Magnetic moments of RbNaMnO2 (Cccm)

The starting structure is that of KNaMnO2 (Cccm), with K replaced by Rb.

VASP relaxed the atoms and the lattice in PBE+U, with PBE PAW potentials (O, Na_pv, Mn_pv, Rb_sv), a 520 eV cutoff, Gaussian smearing of 0.05 eV, U = 3.9 eV on Mn d and 3×3×3 k-points along the computed cell's own vectors. r2SCAN was run once at that geometry, with no U, from the same starting spins. The spins are collinear and spin–orbit coupling is left out, so no moment has an orbital part. An atom's moment is the part within a sphere round it, so the atoms' moments needn't add up to the cell's. In a test, such moments on V to Ni lay typically 0.2 to 0.4 μB from measured ordered moments. In a test, a search of spin orders like the one below ended with antiparallel spins for three in four known antiferromagnets, and with parallel ones for seven in eight ferromagnets.

Computing times, on virtual CPUs of a shared server
Method | k-points | Work | Runs | Total CPU time
PBE+U (VASP) | 3×3×3 | 1 cell of 20 atoms, relaxed | 8 | 55 min
r2SCAN (VASP) | 3×3×3 | 1 cell of 20 atoms, fixed geometry | 1 | 16 min
A total includes any relaxation, mostly from another method's geometry, and further runs for band edges, spin states, other properties or references, whose cells and meshes can differ.

The PBE+U formation energy is against the pure elements, each relaxed by the same method but with no U on Mn. It includes the fitted corrections of Wang et al. (2021) that the Materials Project uses: −0.687 eV for each O and −1.668 eV for each Mn. In a test on known compounds, such values lay typically 0.05 eV per atom from measured enthalpies, and over 0.18 in one case of ten. It doesn't show whether the crystal is stable against other compounds.

The crystal is orthorhombic (Cccm). Its 20-atom cell in fractional coordinates:
a, b, c = 7.02, 7.02, 6.982 Å; α, β, γ = 90°, 90°, 92.72°
O 0.1912 0.8088 0.25
O 0.1912 0.8088 0.75
O 0.8088 0.1912 0.75
O 0.8088 0.1912 0.25
O 0.6295 0.8165 0
O 0.3705 0.1835 0
O 0.8165 0.6295 0.5
O 0.1835 0.3705 0.5
Na 0.8529 0.8529 0.75
Na 0.1471 0.1471 0.75
Na 0.8529 0.8529 0.25
Na 0.1471 0.1471 0.25
Mn 0.3383 0.8797 0
Mn 0.8797 0.3383 0.5
Mn 0.6617 0.1203 0
Mn 0.1203 0.6617 0.5
Rb 0.5 0 0.5
Rb 0 0.5 0
Rb 0.5 0.5 0.75
Rb 0.5 0.5 0.25

Spin moments in μB, in the same order of atoms:
PBE+U: 0.00 0.00 0.00 0.00 −0.01 0.01 −0.01 0.01 0.00 0.00 0.00 0.00 4.47 4.47 −4.47 −4.47 0.00 0.00 0.00 0.00
r2SCAN: 0.00 0.00 0.00 0.00 −0.01 0.01 −0.01 0.01 0.00 0.00 0.00 0.00 4.32 4.32 −4.32 −4.32 0.00 0.00 0.00 0.00

Property | Method and value
Net spin moment of the 20-atom cell | PBE+U gives 0.00 μB, r2SCAN gives 0.00 μB
Formation energy | PBE+U gives −1.667 eV/atom
Volume | PBE+U gives 17.19 Å³ per atom

In PBE+U the state given has antiparallel spins that cancel, and a gap at the computed k-points. Its spins started with sizes of 5 μB on Mn. The crystal was first relaxed from a start with parallel spins, and two other patterns of signs were then tried at that geometry. The lower lay 78 meV per atom of Mn below the first state, so it was relaxed in its turn and is the one given. The first had parallel spins, with a net moment of 20.00 μB for this cell. An order that wasn't tried may lie lower. The relaxation kept the symmetry of the atoms and their starting spins. Any distortions of under 0.02 Å were then averaged out.